Relaxed structures: SiTi

Biaxial strain was applied to SiTi in the (001) plane. Positive strain is tensile. The atoms and the rest of the lattice relaxed, so that the only stress is the imposed one.

SiTi (Fm-3m), -0.5% biaxial strain in the (001) plane, relaxed in PBE (GPAW):
{"group": "I4/mmm", "cell": {"a": 3.585, "c": 5.105}, "sites": [["Si", "2b", 0, 0, 0.5], ["Ti", "2a", 0, 0, 0]]}

SiTi (Fm-3m), -1% biaxial strain in the (001) plane, relaxed in PBE (GPAW):
{"group": "I4/mmm", "cell": {"a": 3.567, "c": 5.114}, "sites": [["Si", "2b", 0, 0, 0.5], ["Ti", "2a", 0, 0, 0]]}

SiTi (Fm-3m), -1.5% biaxial strain in the (001) plane, relaxed in PBE (GPAW):
{"group": "I4/mmm", "cell": {"a": 3.549, "c": 5.123}, "sites": [["Si", "2b", 0, 0, 0.5], ["Ti", "2a", 0, 0, 0]]}

SiTi (Fm-3m), -1.5% biaxial strain in the (001) plane, other dimensions held, relaxed in PBE (GPAW):
{"group": "I4/mmm", "cell": {"a": 3.549, "c": 5.096}, "sites": [["Si", "2b", 0, 0, 0.5], ["Ti", "2a", 0, 0, 0]]}
